Relaxed structures: MgCuAl

Hydrostatic pressure was applied to MgCuAl. The atoms and the lattice relaxed at each pressure.

MgCuAl (Imma), relaxed in optB88-vdW (VASP):
{"group": "Imma", "cell": {"a": 5.172, "b": 5.235, "c": 7.024}, "sites": [["Al", "4a", 0, 0, 0], ["Cu", "4c", 0.25, 0.25, 0.25], ["Mg", "4e", 0, 0.25, 0.6179]]}

MgCuAl (Imma), relaxed in vdW-DF2 (VASP):
{"group": "Imma", "cell": {"a": 5.264, "b": 5.307, "c": 7.132}, "sites": [["Al", "4a", 0, 0, 0], ["Cu", "4c", 0.25, 0.25, 0.25], ["Mg", "4e", 0, 0.25, 0.6191]]}

MgCuAl (Imma), relaxed in r2SCAN+D3(BJ)-ATM (our DFT code):
{"group": "Imma", "cell": {"a": 5.101, "b": 5.175, "c": 6.972}, "sites": [["Al", "4a", 0, 0, 0], ["Cu", "4c", 0.25, 0.25, 0.25], ["Mg", "4e", 0, 0.25, 0.6186]]}

MgCuAl (Imma), relaxed in HSE06 (our DFT code):
{"group": "Imma", "cell": {"a": 5.176, "b": 5.259, "c": 7.027}, "sites": [["Al", "4a", 0, 0, 0], ["Cu", "4c", 0.25, 0.25, 0.25], ["Mg", "4e", 0, 0.25, 0.619]]}

MgCuAl (Imma), at 5 GPa, relaxed in r2SCAN (our DFT code):
{"group": "Imma", "cell": {"a": 5.036, "b": 5.116, "c": 6.897}, "sites": [["Al", "4a", 0, 0, 0], ["Cu", "4c", 0.25, 0.25, 0.25], ["Mg", "4e", 0, 0.25, 0.6189]]}

MgCuAl (Imma), at 5 GPa, relaxed in PBEsol (our DFT code):
{"group": "Imma", "cell": {"a": 5.025, "b": 5.115, "c": 6.875}, "sites": [["Al", "4a", 0, 0, 0], ["Cu", "4c", 0.25, 0.25, 0.25], ["Mg", "4e", 0, 0.25, 0.6183]]}

MgCuAl (Imma), at 5 GPa, relaxed in optB88-vdW (VASP):
{"group": "Imma", "cell": {"a": 5.076, "b": 5.136, "c": 6.909}, "sites": [["Al", "4a", 0, 0, 0], ["Cu", "4c", 0.25, 0.25, 0.25], ["Mg", "4e", 0, 0.25, 0.6185]]}

MgCuAl (Imma), at 5 GPa, relaxed in vdW-DF2 (VASP):
{"group": "Imma", "cell": {"a": 5.154, "b": 5.19, "c": 7.0}, "sites": [["Al", "4a", 0, 0, 0], ["Cu", "4c", 0.25, 0.25, 0.25], ["Mg", "4e", 0, 0.25, 0.6197]]}

MgCuAl (Imma), at 5 GPa, relaxed in r2SCAN+D3(BJ)-ATM (our DFT code):
{"group": "Imma", "cell": {"a": 5.018, "b": 5.092, "c": 6.868}, "sites": [["Al", "4a", 0, 0, 0], ["Cu", "4c", 0.25, 0.25, 0.25], ["Mg", "4e", 0, 0.25, 0.6189]]}

MgCuAl (Imma), at 5 GPa, relaxed in HSE06 (our DFT code):
{"group": "Imma", "cell": {"a": 5.078, "b": 5.155, "c": 6.917}, "sites": [["Al", "4a", 0, 0, 0], ["Cu", "4c", 0.25, 0.25, 0.25], ["Mg", "4e", 0, 0.25, 0.6194]]}

MgCuAl (Imma), at 10 GPa, relaxed in r2SCAN (our DFT code):
{"group": "Imma", "cell": {"a": 4.965, "b": 5.045, "c": 6.807}, "sites": [["Al", "4a", 0, 0, 0], ["Cu", "4c", 0.25, 0.25, 0.25], ["Mg", "4e", 0, 0.25, 0.6192]]}

MgCuAl (Imma), at 10 GPa, relaxed in PBEsol (our DFT code):
{"group": "Imma", "cell": {"a": 4.954, "b": 5.041, "c": 6.787}, "sites": [["Al", "4a", 0, 0, 0], ["Cu", "4c", 0.25, 0.25, 0.25], ["Mg", "4e", 0, 0.25, 0.6187]]}

MgCuAl (Imma), at 10 GPa, relaxed in optB88-vdW (VASP):
{"group": "Imma", "cell": {"a": 4.999, "b": 5.057, "c": 6.817}, "sites": [["Al", "4a", 0, 0, 0], ["Cu", "4c", 0.25, 0.25, 0.25], ["Mg", "4e", 0, 0.25, 0.6188]]}

MgCuAl (Imma), at 10 GPa, relaxed in vdW-DF2 (VASP):
{"group": "Imma", "cell": {"a": 5.068, "b": 5.102, "c": 6.897}, "sites": [["Al", "4a", 0, 0, 0], ["Cu", "4c", 0.25, 0.25, 0.25], ["Mg", "4e", 0, 0.25, 0.62]]}

MgCuAl (Imma), at 10 GPa, relaxed in r2SCAN+D3(BJ)-ATM (our DFT code):
{"group": "Imma", "cell": {"a": 4.95, "b": 5.024, "c": 6.781}, "sites": [["Al", "4a", 0, 0, 0], ["Cu", "4c", 0.25, 0.25, 0.25], ["Mg", "4e", 0, 0.25, 0.6192]]}

MgCuAl (Imma), at 10 GPa, relaxed in HSE06 (our DFT code):
{"group": "Imma", "cell": {"a": 5.001, "b": 5.073, "c": 6.827}, "sites": [["Al", "4a", 0, 0, 0], ["Cu", "4c", 0.25, 0.25, 0.25], ["Mg", "4e", 0, 0.25, 0.6197]]}

MgCuAl (Imma), at 15 GPa, relaxed in r2SCAN (our DFT code):
{"group": "Imma", "cell": {"a": 4.906, "b": 4.984, "c": 6.731}, "sites": [["Al", "4a", 0, 0, 0], ["Cu", "4c", 0.25, 0.25, 0.25], ["Mg", "4e", 0, 0.25, 0.6194]]}

MgCuAl (Imma), at 15 GPa, relaxed in PBEsol (our DFT code):
{"group": "Imma", "cell": {"a": 4.894, "b": 4.979, "c": 6.711}, "sites": [["Al", "4a", 0, 0, 0], ["Cu", "4c", 0.25, 0.25, 0.25], ["Mg", "4e", 0, 0.25, 0.619]]}

MgCuAl (Imma), at 15 GPa, relaxed in optB88-vdW (VASP):
{"group": "Imma", "cell": {"a": 4.935, "b": 4.993, "c": 6.738}, "sites": [["Al", "4a", 0, 0, 0], ["Cu", "4c", 0.25, 0.25, 0.25], ["Mg", "4e", 0, 0.25, 0.6191]]}

MgCuAl (Imma), at 15 GPa, relaxed in vdW-DF2 (VASP):
{"group": "Imma", "cell": {"a": 4.997, "b": 5.032, "c": 6.812}, "sites": [["Al", "4a", 0, 0, 0], ["Cu", "4c", 0.25, 0.25, 0.25], ["Mg", "4e", 0, 0.25, 0.6202]]}

MgCuAl (Imma), at 15 GPa, relaxed in r2SCAN+D3(BJ)-ATM (our DFT code):
{"group": "Imma", "cell": {"a": 4.892, "b": 4.966, "c": 6.706}, "sites": [["Al", "4a", 0, 0, 0], ["Cu", "4c", 0.25, 0.25, 0.25], ["Mg", "4e", 0, 0.25, 0.6193]]}

MgCuAl (Imma), at 15 GPa, relaxed in HSE06 (our DFT code):
{"group": "Imma", "cell": {"a": 4.937, "b": 5.008, "c": 6.748}, "sites": [["Al", "4a", 0, 0, 0], ["Cu", "4c", 0.25, 0.25, 0.25], ["Mg", "4e", 0, 0.25, 0.6198]]}

MgCuAl (Imma), at 20 GPa, relaxed in r2SCAN (our DFT code):
{"group": "Imma", "cell": {"a": 4.854, "b": 4.931, "c": 6.664}, "sites": [["Al", "4a", 0, 0, 0], ["Cu", "4c", 0.25, 0.25, 0.25], ["Mg", "4e", 0, 0.25, 0.6196]]}

MgCuAl (Imma), at 20 GPa, relaxed in PBEsol (our DFT code):
{"group": "Imma", "cell": {"a": 4.841, "b": 4.925, "c": 6.644}, "sites": [["Al", "4a", 0, 0, 0], ["Cu", "4c", 0.25, 0.25, 0.25], ["Mg", "4e", 0, 0.25, 0.6192]]}

MgCuAl (Imma), at 20 GPa, relaxed in optB88-vdW (VASP):
{"group": "Imma", "cell": {"a": 4.88, "b": 4.937, "c": 6.668}, "sites": [["Al", "4a", 0, 0, 0], ["Cu", "4c", 0.25, 0.25, 0.25], ["Mg", "4e", 0, 0.25, 0.6193]]}

MgCuAl (Imma), at 20 GPa, relaxed in vdW-DF2 (VASP):
{"group": "Imma", "cell": {"a": 4.937, "b": 4.972, "c": 6.738}, "sites": [["Al", "4a", 0, 0, 0], ["Cu", "4c", 0.25, 0.25, 0.25], ["Mg", "4e", 0, 0.25, 0.6204]]}

MgCuAl (Imma), at 20 GPa, relaxed in r2SCAN+D3(BJ)-ATM (our DFT code):
{"group": "Imma", "cell": {"a": 4.842, "b": 4.914, "c": 6.641}, "sites": [["Al", "4a", 0, 0, 0], ["Cu", "4c", 0.25, 0.25, 0.25], ["Mg", "4e", 0, 0.25, 0.6195]]}

MgCuAl (Imma), at 20 GPa, relaxed in HSE06 (our DFT code):
{"group": "Imma", "cell": {"a": 4.882, "b": 4.952, "c": 6.678}, "sites": [["Al", "4a", 0, 0, 0], ["Cu", "4c", 0.25, 0.25, 0.25], ["Mg", "4e", 0, 0.25, 0.62]]}
